Relaxed structures: AlAs

The outermost plane of As on both faces of a (110) film of AlAs was replaced by N, P or Sb. The film has 8 atoms in its cell. They relaxed, at the in-plane lattice that an earlier step gave it.

A (110) film of AlAs, about 8 Å thick, relaxed in PBEsol (VASP):
8
Lattice="5.6804 0 0 0 4.0166 0 0 0 19.0264" pbc="T T F"
As 2.86 2.008 6.252
Al 1.721 0 7.029
Al 4.092 2.008 8.379
As 5.527 0 8.572
As 2.687 2.008 10.454
Al 1.252 0 10.647
Al 4.562 2.008 11.998
As 0.02 0 12.775

A (110) film of AlAs, about 8 Å thick, relaxed in LAK (VASP):
8
Lattice="5.6804 0 0 0 4.0166 0 0 0 19.0264" pbc="T T F"
As 2.864 2.008 6.227
Al 1.682 0 6.916
Al 4.105 2.008 8.37
As 5.551 0 8.546
As 2.71 2.008 10.48
Al 1.265 0 10.656
Al 4.522 2.008 12.111
As 0.024 0 12.799

A (110) film of AlAs, about 8 Å thick, with N for the outermost As, relaxed in PBEsol (VASP):
8
Lattice="5.6804 0 0 0 4.0166 0 0 0 19.5233" pbc="T T F"
Al 2.053 0 7.5
N 2.573 2.008 7.474
As 5.554 0 8.639
Al 4.021 2.008 8.633
Al 1.181 0 10.89
As 2.713 2.008 10.885
N 5.414 0 12.049
Al 4.893 2.008 12.023

A (110) film of AlAs, about 8 Å thick, with P for the outermost As, relaxed in PBEsol (VASP):
8
Lattice="5.6804 0 0 0 4.0166 0 0 0 19.5233" pbc="T T F"
P 2.819 2.008 6.656
Al 1.762 0 7.303
Al 4.09 2.008 8.635
As 5.53 0 8.797
As 2.69 2.008 10.726
Al 1.25 0 10.889
Al 4.602 2.008 12.22
P 5.659 0 12.867

A (110) film of AlAs, about 8 Å thick, with Sb for the outermost As, relaxed in PBEsol (VASP):
8
Lattice="5.6804 0 0 0 4.0166 0 0 0 19.5233" pbc="T T F"
Sb 2.922 2.008 6.207
Al 1.64 0 7.24
Al 4.11 2.008 8.602
As 5.529 0 8.876
As 2.689 2.008 10.648
Al 1.27 0 10.921
Al 4.48 2.008 12.283
Sb 0.081 0 13.317

A (110) film of AlAs, about 8 Å thick, with Sb for the outermost As, relaxed in LAK (VASP):
8
Lattice="5.6804 0 0 0 4.0166 0 0 0 19.5233" pbc="T T F"
Sb 2.937 2.008 6.157
Al 1.588 0 7.113
Al 4.121 2.008 8.605
As 5.555 0 8.84
As 2.714 2.008 10.684
Al 1.281 0 10.919
Al 4.429 2.008 12.411
Sb 0.096 0 13.366
